Relaxed structures: GaAl2N3

Hydrostatic pressure was applied to GaAl2N3. The atoms and the lattice relaxed at each pressure.

GaAl2N3 (I4/mmm), relaxed in r2SCANh (VASP):
{"group": "I4/mmm", "cell": {"a": 2.893, "c": 12.285}, "sites": [["Al", "4e", 0, 0, 0.1678], ["Ga", "2b", 0, 0, 0.5], ["N", "2a", 0, 0, 0], ["N", "4e", 0, 0, 0.3305]]}

GaAl2N3 (I4/mmm), relaxed in HSE06 (VASP):
{"group": "I4/mmm", "cell": {"a": 2.896, "c": 12.303}, "sites": [["Al", "4e", 0, 0, 0.1678], ["Ga", "2b", 0, 0, 0.5], ["N", "2a", 0, 0, 0], ["N", "4e", 0, 0, 0.3306]]}

GaAl2N3 (I4/mmm), at 5 GPa, relaxed in r2SCAN (VASP):
{"group": "I4/mmm", "cell": {"a": 2.883, "c": 12.246}, "sites": [["Al", "4e", 0, 0, 0.1677], ["Ga", "2b", 0, 0, 0.5], ["N", "2a", 0, 0, 0], ["N", "4e", 0, 0, 0.3305]]}

GaAl2N3 (I4/mmm), at 5 GPa, relaxed in PBEsol (VASP):
{"group": "I4/mmm", "cell": {"a": 2.886, "c": 12.261}, "sites": [["Al", "4e", 0, 0, 0.1675], ["Ga", "2b", 0, 0, 0.5], ["N", "2a", 0, 0, 0], ["N", "4e", 0, 0, 0.3307]]}

GaAl2N3 (I4/mmm), at 5 GPa, relaxed in r2SCANh (VASP):
{"group": "I4/mmm", "cell": {"a": 2.876, "c": 12.212}, "sites": [["Al", "4e", 0, 0, 0.1678], ["Ga", "2b", 0, 0, 0.5], ["N", "2a", 0, 0, 0], ["N", "4e", 0, 0, 0.3306]]}

GaAl2N3 (I4/mmm), at 5 GPa, relaxed in HSE06 (VASP):
{"group": "I4/mmm", "cell": {"a": 2.879, "c": 12.229}, "sites": [["Al", "4e", 0, 0, 0.1677], ["Ga", "2b", 0, 0, 0.5], ["N", "2a", 0, 0, 0], ["N", "4e", 0, 0, 0.3306]]}

GaAl2N3 (I4/mmm), at 10 GPa, relaxed in r2SCAN (VASP):
{"group": "I4/mmm", "cell": {"a": 2.867, "c": 12.177}, "sites": [["Al", "4e", 0, 0, 0.1676], ["Ga", "2b", 0, 0, 0.5], ["N", "2a", 0, 0, 0], ["N", "4e", 0, 0, 0.3305]]}

GaAl2N3 (I4/mmm), at 10 GPa, relaxed in PBEsol (VASP):
{"group": "I4/mmm", "cell": {"a": 2.87, "c": 12.189}, "sites": [["Al", "4e", 0, 0, 0.1674], ["Ga", "2b", 0, 0, 0.5], ["N", "2a", 0, 0, 0], ["N", "4e", 0, 0, 0.3307]]}

GaAl2N3 (I4/mmm), at 10 GPa, relaxed in r2SCANh (VASP):
{"group": "I4/mmm", "cell": {"a": 2.861, "c": 12.145}, "sites": [["Al", "4e", 0, 0, 0.1677], ["Ga", "2b", 0, 0, 0.5], ["N", "2a", 0, 0, 0], ["N", "4e", 0, 0, 0.3306]]}

GaAl2N3 (I4/mmm), at 10 GPa, relaxed in HSE06 (VASP):
{"group": "I4/mmm", "cell": {"a": 2.863, "c": 12.16}, "sites": [["Al", "4e", 0, 0, 0.1677], ["Ga", "2b", 0, 0, 0.5], ["N", "2a", 0, 0, 0], ["N", "4e", 0, 0, 0.3306]]}

GaAl2N3 (I4/mmm), at 20 GPa, relaxed in r2SCAN (VASP):
{"group": "I4/mmm", "cell": {"a": 2.838, "c": 12.051}, "sites": [["Al", "4e", 0, 0, 0.1676], ["Ga", "2b", 0, 0, 0.5], ["N", "2a", 0, 0, 0], ["N", "4e", 0, 0, 0.3305]]}

GaAl2N3 (I4/mmm), at 20 GPa, relaxed in PBEsol (VASP):
{"group": "I4/mmm", "cell": {"a": 2.839, "c": 12.058}, "sites": [["Al", "4e", 0, 0, 0.1674], ["Ga", "2b", 0, 0, 0.5], ["N", "2a", 0, 0, 0], ["N", "4e", 0, 0, 0.3307]]}

GaAl2N3 (I4/mmm), at 20 GPa, relaxed in r2SCANh (VASP):
{"group": "I4/mmm", "cell": {"a": 2.832, "c": 12.024}, "sites": [["Al", "4e", 0, 0, 0.1676], ["Ga", "2b", 0, 0, 0.5], ["N", "2a", 0, 0, 0], ["N", "4e", 0, 0, 0.3306]]}

GaAl2N3 (I4/mmm), at 20 GPa, relaxed in HSE06 (VASP):
{"group": "I4/mmm", "cell": {"a": 2.835, "c": 12.036}, "sites": [["Al", "4e", 0, 0, 0.1676], ["Ga", "2b", 0, 0, 0.5], ["N", "2a", 0, 0, 0], ["N", "4e", 0, 0, 0.3306]]}
